Relaxed structures: CoAuSn

Hydrostatic pressure was applied to CoAuSn. The atoms and the lattice relaxed at each pressure.

CoAuSn (I4/mmm), at 3 GPa, relaxed in r2SCAN (VASP):
{"group": "I4/mmm", "cell": {"a": 4.023, "c": 12.38}, "sites": [["Au", "4e", 0, 0, 0.1377], ["Co", "4c", 0, 0.5, 0], ["Sn", "4e", 0, 0, 0.3597]]}

CoAuSn (I4/mmm), at 3 GPa, relaxed in PBEsol (VASP):
{"group": "I4/mmm", "cell": {"a": 3.991, "c": 12.338}, "sites": [["Au", "4e", 0, 0, 0.1372], ["Co", "4c", 0, 0.5, 0], ["Sn", "4e", 0, 0, 0.3584]]}

CoAuSn (I4/mmm), at 6 GPa, relaxed in r2SCAN (VASP):
{"group": "I4/mmm", "cell": {"a": 3.994, "c": 12.319}, "sites": [["Au", "4e", 0, 0, 0.1383], ["Co", "4c", 0, 0.5, 0], ["Sn", "4e", 0, 0, 0.3594]]}

CoAuSn (I4/mmm), at 6 GPa, relaxed in PBEsol (VASP):
{"group": "I4/mmm", "cell": {"a": 3.964, "c": 12.278}, "sites": [["Au", "4e", 0, 0, 0.1379], ["Co", "4c", 0, 0.5, 0], ["Sn", "4e", 0, 0, 0.3582]]}

CoAuSn (I4/mmm), at 12 GPa, relaxed in r2SCAN (VASP):
{"group": "I4/mmm", "cell": {"a": 3.945, "c": 12.215}, "sites": [["Au", "4e", 0, 0, 0.1393], ["Co", "4c", 0, 0.5, 0], ["Sn", "4e", 0, 0, 0.3589]]}

CoAuSn (I4/mmm), at 12 GPa, relaxed in PBEsol (VASP):
{"group": "I4/mmm", "cell": {"a": 3.917, "c": 12.176}, "sites": [["Au", "4e", 0, 0, 0.1388], ["Co", "4c", 0, 0.5, 0], ["Sn", "4e", 0, 0, 0.3578]]}
